Sc2AgSn (Fm-3m)

This crystal was derived from Y2AgSn (Fm-3m) by replacing Y by Sc.

The geometry is from r2SCAN (our DFT code, 500 eV cutoff) under symmetry constraints. Values from PBEsol (our DFT code) follow a separate relaxation.

Computing times, on virtual CPUs of a shared AMD EPYC server
Method | k-points | One run
r2SCAN (our DFT code) | 10×10×10 | 25 s on 1 CPU
PBEsol (our DFT code) | 10×10×10 | 12 s on 1 CPU
r2SCAN-L (VASP) | 10×10×10 | not given
SCAN (GPAW) | 10×10×10 | not given
HSE06 (our DFT code) | 8×8×8 | 26 s on 4 CPUs
HSEsol (our DFT code) | 8×8×8 | 24 s on 4 CPUs
One run is the wall time to compute the 4-atom cell from scratch, at fixed geometry with those k-points, plus any analysis of its bands, orbitals and charges, which differs between methods.

The plasma energy is the unscreened one, from the bands' slopes on the Fermi surface, which was sampled on a fine grid of its own, and not on the k-mesh. It is not the plasmon's energy, which is shifted by transitions between bands. Among metals that have been measured, Drude fits to optical data mostly come within 10% of such values for simple and noble metals. They are up to about 40% lower for transition metals and their compounds, and lower still for strongly correlated ones. The resistivity is only the part that phonons cause in a perfect, ordered crystal, by the Boltzmann equation with harmonic phonons and no thermal expansion. ABINIT's is scaled to our DFT code's PBEsol plasma energy. In tests, half of 74 compounds measured 1.1 to 2 times r2SCAN's value, or 1.2 to 2.1 times PBEsol's, in part from their defects. A quarter measured more, carbides often several times as much, and a few about a third less than was computed. With a mean free path under about 3 nm a real metal's resistivity begins to saturate. That is left out, and may be why PBEsol puts titanium's and vanadium's about 25% high. Vanadium's is 60% high in r2SCAN, which makes its coupling too strong.

The crystal is cubic (Fm-3m). Its primitive cell in JSON:
{"lattice_angstrom": [[0.0, 3.482, 3.482], [3.482, 0.0, 3.482], [3.482, 3.482, 0.0]], "species": ["Sc", "Sc", "Ag", "Sn"], "fractional": [[0.25, 0.25, 0.25], [0.75, 0.75, 0.75], [0.0, 0.0, 0.0], [0.5, 0.5, 0.5]]}

Property | r2SCAN | PBEsol
Formation energy (eV/atom) | −0.508 | −0.532
Volume per atom (Å³) | 21.11 | 20.47
Resistivity from phonons at 300 K (mean over directions), in μΩ cm | 91.4 | 95.2
Drude plasma energy (mean over directions), in eV | 2.48 | 2.45

It has no band gap in r2SCAN, and the states at the Fermi level are mainly Sc d. It has none in HSE06 or HSEsol either. In ABINIT, PBEsol gives a resistivity from phonons at 300 K (mean over directions) of 105.9 μΩ cm (while in our DFT code it gives 95.2 μΩ cm).

At 0 K, r2SCAN finds no imaginary vibration in a supercell of 32 atoms.